Orthorhombic ZrTiSi from first principles

ZrTiSi was derived from HfTiSi (Fmmm) by replacing Hf by Zr.

We optimised the atoms and lattice with plane-wave r2SCAN, keeping the symmetry. For comparison we relaxed it with the hybrid HSE06.

Computing times, on virtual CPUs of a shared AMD EPYC server
Method | k-points | One run
r2SCAN | 10×10×10 | 69 s on 1 CPU
r2SCAN+SOC | 10×10×10 | 87 s on 2 CPUs
HSE06 | 8×8×8 | 41 s on 6 CPUs
PBEsol+DMFT (w2dynamics) | 8×8×8 | not given
One run is the wall time to compute the 6-atom cell from scratch, at fixed geometry with those k-points, plus any analysis of its bands, orbitals and charges, which differs between methods. DMFT's k-points and times are for primitive cells, which can have fewer atoms, and one run covers its bands and all the iterations of its loop.

The plasma energy is the unscreened one, from the bands' slopes on the Fermi surface, which was sampled on a fine grid of its own, and not on the k-mesh. It is not the plasmon's energy, which is shifted by transitions between bands. Among metals that have been measured, Drude fits to optical data mostly come within 10% of such values for simple and noble metals. They are up to about 40% lower for transition metals and their compounds, and lower still for strongly correlated ones. The mean over directions is a root mean square. The resistivity is only the part that phonons cause in a perfect, ordered crystal, by the Boltzmann equation with harmonic phonons and no thermal expansion. In tests, half of 74 compounds measured 1.1 to 2 times r2SCAN's value, or 1.2 to 2.1 times PBEsol's, in part from their defects. A quarter measured more, carbides often several times as much, and a few about a third less than was computed. The mean over directions is the inverse of the mean conductivity, and is near a polycrystal's value. HSE06 tends to make a metal's bands too wide and its moments too large, so a GGA is often nearer to measurement.

The crystal is orthorhombic (Fmmm). Its primitive cell in extended XYZ format, in Å:
6
Lattice="0 4.4053 4.6097 2.5653 0 4.6097 2.5653 4.4053 0" pbc="T T T"
Si 1.283 2.203 2.305
Si 3.848 6.608 6.915
Ti 2.565 4.405 3.17
Ti 2.565 4.405 6.049
Zr 2.565 1.371 4.61
Zr 2.565 7.44 4.61

Method | Formation energy (eV/atom) | Volume per atom (Å³) | Resistivity from phonons at 300 K (mean over directions), in μΩ cm | Drude plasma energy (mean over directions), in eV
r2SCAN | −0.731 | 17.36 | 28.2 | 3.12
HSE06 | −0.757 | 17.21 | n/a | n/a

It has no band gap in r2SCAN, and the states at the Fermi level are mainly Ti d and Zr d. It has none in HSE06 either. Dynamical mean-field theory (PBEsol+DMFT in w2dynamics; U = 3.7 eV and J = 0.57 eV on Ti d) describes the paramagnet at 600 K. Such results depend on U and J. The paramagnet is a Fermi liquid. It has a mass enhancement of 1.1 and no large unscreened d moment.

At 0 K, r2SCAN finds no imaginary vibration in a supercell of 48 atoms.